Relaxed structures: ScIn2GaO6

One point defect at a time was put into ScIn2GaO6: In-on-Sc antisite; In-on-Ga antisite; In vacancy (site 2 of 2). The perfect cell has 40 atoms. Its lattice was held, and the atoms relaxed.

ScIn2GaO6 (R3), relaxed in PBEsol (Quantum ESPRESSO):
{"group": "R3", "cell": {"a": 5.334, "c": 14.137}, "sites": [["Ga", "3a", 0, 0, 0.3537], ["In", "3a", 0, 0, 0.6433], ["In", "3a", 0, 0, 0.8583], ["O", "9b", 0.027, 0.6839, 0.4157], ["O", "9b", 0.0512, 0.382, 0.9187], ["Sc", "3a", 0, 0, 0.1416]]}

A neutral In-on-Sc antisite in ScIn2GaO6 (R3), 40-atom cell, relaxed in PBEsol (Quantum ESPRESSO):
{"group": "R3", "cell": {"a": 10.668, "c": 14.137}, "sites": [["Ga", "3a", 0, 0, 0.6459], ["Ga", "9b", 0.1669, 0.8322, 0.9802], ["In", "3a", 0, 0, 0.1419], ["In", "3a", 0, 0, 0.3567], ["In", "3a", 0, 0, 0.8615], ["In", "9b", 0.0003, 0.5, 0.3572], ["In", "9b", 0.0015, 0.5006, 0.1419], ["O", "9b", 0.0133, 0.171, 0.5839], ["O", "9b", 0.0136, 0.671, 0.5839], ["O", "9b", 0.0257, 0.8351, 0.0808], ["O", "9b", 0.0261, 0.3347, 0.0815], ["O", "9b", 0.1452, 0.1416, 0.7463], ["O", "9b", 0.1524, 0.4802, 0.5846], ["O", "9b", 0.161, 0.0081, 0.2511], ["O", "9b", 0.1659, 0.6915, 0.0813], ["Sc", "9b", 0.0002, 0.5, 0.8586]]}

A neutral In-on-Ga antisite in ScIn2GaO6 (R3), 40-atom cell, relaxed in PBEsol (Quantum ESPRESSO):
{"group": "R3", "cell": {"a": 10.668, "c": 14.137}, "sites": [["Ga", "9b", 0.1669, 0.8329, 0.9792], ["In", "3a", 0, 0, 0.1422], ["In", "3a", 0, 0, 0.3568], ["In", "3a", 0, 0, 0.642], ["In", "9b", 0.1667, 0.3346, 0.4744], ["In", "9b", 0.1688, 0.3384, 0.69], ["O", "9b", 0.0044, 0.8559, 0.7524], ["O", "9b", 0.0121, 0.672, 0.5859], ["O", "9b", 0.0149, 0.1863, 0.5816], ["O", "9b", 0.0261, 0.3349, 0.0799], ["O", "9b", 0.0271, 0.8369, 0.0811], ["O", "9b", 0.1588, 0.4893, 0.5849], ["O", "9b", 0.1614, 0.0106, 0.2505], ["O", "9b", 0.1661, 0.6909, 0.0826], ["Sc", "3a", 0, 0, 0.8603], ["Sc", "9b", 0.0042, 0.5026, 0.8571]]}

A neutral In vacancy (site 2 of 2) in ScIn2GaO6 (R3), 40-atom cell, spin-polarized, relaxed in PBEsol (Quantum ESPRESSO):
{"group": "R3", "cell": {"a": 10.668, "c": 14.137}, "sites": [["Ga", "3a", 0, 0, 0.6447], ["Ga", "9b", 0.0045, 0.5023, 0.6441], ["In", "3a", 0, 0, 0.3366], ["In", "9b", 0.0018, 0.5004, 0.3574], ["In", "9b", 0.0033, 0.5032, 0.1424], ["O", "9b", 0.0014, 0.3555, 0.7521], ["O", "9b", 0.0126, 0.6724, 0.5821], ["O", "9b", 0.0133, 0.1721, 0.585], ["O", "9b", 0.0321, 0.819, 0.0789], ["O", "9b", 0.1435, 0.1398, 0.7483], ["O", "9b", 0.1621, 0.4873, 0.5864], ["O", "9b", 0.1703, 0.6918, 0.0807], ["O", "9b", 0.1711, 0.4928, 0.923], ["Sc", "3a", 0, 0, 0.8583], ["Sc", "9b", 0.0084, 0.5003, 0.8591]]}
